Relaxed structures: Mg2Ir3Zn6

One point defect at a time was put into Mg2Ir3Zn6: Ir vacancy (next to 2 Mg and 10 Zn); Ir vacancy (next to 1 Ir, 3 Mg and 8 Zn). The perfect cell has 33 atoms. Its lattice was held, and the atoms relaxed.

Mg2Ir3Zn6 (C2/m), relaxed in PBEsol:
{"group": "C2/m", "cell": {"a": 8.845, "b": 3.7, "c": 9.695, "beta": 102.77}, "sites": [["Ir", "2a", 0, 0, 0], ["Ir", "4i", 0.0884, 0, 0.6432], ["Mg", "4i", 0.1843, 0, 0.2719], ["Zn", "4i", 0.0472, 0.5, 0.8244], ["Zn", "4i", 0.1308, 0.5, 0.4611], ["Zn", "4i", 0.2304, 0.5, 0.0864]]}

A neutral Ir vacancy (next to 2 Mg and 10 Zn) in Mg2Ir3Zn6 (C2/m), 33-atom cell, relaxed in r2SCAN:
{"group": "C2/m", "cell": {"a": 8.869, "b": 11.131, "c": 9.742, "beta": 102.76}, "sites": [["Ir", "4g", 0, 0.324, 0], ["Ir", "4i", 0.0879, 0, 0.6483], ["Ir", "8j", 0.0932, 0.3338, 0.6437], ["Mg", "4i", 0.1857, 0, 0.2771], ["Mg", "8j", 0.1806, 0.3328, 0.2722], ["Zn", "4i", 0.0529, 0.5, 0.8295], ["Zn", "4i", 0.1278, 0.5, 0.4584], ["Zn", "4i", 0.2242, 0.5, 0.0874], ["Zn", "8j", 0.0486, 0.1615, 0.8272], ["Zn", "8j", 0.1297, 0.1662, 0.4634], ["Zn", "8j", 0.2363, 0.1694, 0.0894]]}

A neutral Ir vacancy (next to 2 Mg and 10 Zn) in Mg2Ir3Zn6 (C2/m), 33-atom cell, relaxed in PBEsol:
{"group": "C2/m", "cell": {"a": 8.845, "b": 11.1, "c": 9.695, "beta": 102.77}, "sites": [["Ir", "4g", 0, 0.326, 0], ["Ir", "4i", 0.087, 0, 0.6473], ["Ir", "8j", 0.0914, 0.3335, 0.6431], ["Mg", "4i", 0.1857, 0, 0.2755], ["Mg", "8j", 0.1817, 0.333, 0.2723], ["Zn", "4i", 0.0517, 0.5, 0.8281], ["Zn", "4i", 0.1287, 0.5, 0.4588], ["Zn", "4i", 0.2255, 0.5, 0.087], ["Zn", "8j", 0.0479, 0.1613, 0.8282], ["Zn", "8j", 0.1301, 0.166, 0.4625], ["Zn", "8j", 0.2363, 0.1695, 0.0895]]}

A neutral Ir vacancy (next to 1 Ir, 3 Mg and 8 Zn) in Mg2Ir3Zn6 (C2/m), 33-atom cell, relaxed in r2SCAN:
32
Lattice="4.4345 5.5656 -0.0182 -4.4345 5.5656 0.0182 -2.1134 0 9.51" pbc="T T T"
Ir -0.045 3.797 0.041
Ir -0.045 7.334 0.041
Zn 1.856 5.566 0.789
Zn -2.614 3.659 0.852
Zn -2.614 7.472 0.852
Zn -0.795 1.841 1.628
Zn -0.795 9.29 1.628
Zn -0.801 5.566 1.786
Mg 1.029 3.711 2.586
Mg -3.394 5.566 2.598
Mg 1.029 7.421 2.586
Ir -1.568 3.657 3.356
Ir 2.854 5.566 3.383
Ir -1.568 7.474 3.356
Zn 0.149 1.803 4.369
Zn 0.287 5.566 4.397
Zn 0.149 9.328 4.369
Zn -2.306 1.899 5.116
Zn -2.145 5.566 5.052
Zn -2.306 9.233 5.116
Ir -0.516 3.663 6.101
Ir -0.516 7.469 6.101
Mg -3.149 3.731 6.921
Mg 1.339 5.566 6.893
Mg -3.149 7.4 6.921
Zn -1.331 5.566 7.787
Zn -1.316 1.924 7.901
Zn -1.316 9.207 7.901
Zn 0.459 3.721 8.652
Zn 0.459 7.411 8.652
Zn -4.001 5.566 8.846
Ir 2.319 5.566 9.424

A neutral Ir vacancy (next to 1 Ir, 3 Mg and 8 Zn) in Mg2Ir3Zn6 (C2/m), 33-atom cell, relaxed in PBEsol:
32
Lattice="4.4222 5.5502 -0.0174 -4.4222 5.5502 0.0174 -2.106 0 9.4631" pbc="T T T"
Ir -0.04 3.778 0.036
Ir -0.04 7.322 0.036
Zn -2.603 3.65 0.845
Zn 1.851 5.55 0.79
Zn -2.603 7.45 0.845
Zn -0.793 1.835 1.626
Zn -0.793 9.265 1.626
Zn -0.791 5.55 1.771
Mg 1.03 3.694 2.577
Mg -3.381 5.55 2.582
Mg 1.03 7.406 2.577
Ir -1.552 3.652 3.35
Ir -1.552 7.448 3.35
Ir 2.846 5.55 3.374
Zn 0.148 1.791 4.35
Zn 0.281 5.55 4.365
Zn 0.148 9.309 4.35
Zn -2.148 5.55 5.032
Zn -2.305 1.895 5.098
Zn -2.305 9.205 5.098
Ir -0.523 3.662 6.067
Ir -0.523 7.438 6.067
Mg -3.153 3.734 6.885
Mg 1.347 5.55 6.852
Mg -3.153 7.366 6.885
Zn -1.316 5.55 7.754
Zn -1.315 1.916 7.851
Zn -1.315 9.184 7.851
Zn 0.463 3.71 8.608
Zn 0.463 7.39 8.608
Zn -3.984 5.55 8.802
Ir 2.315 5.55 9.383
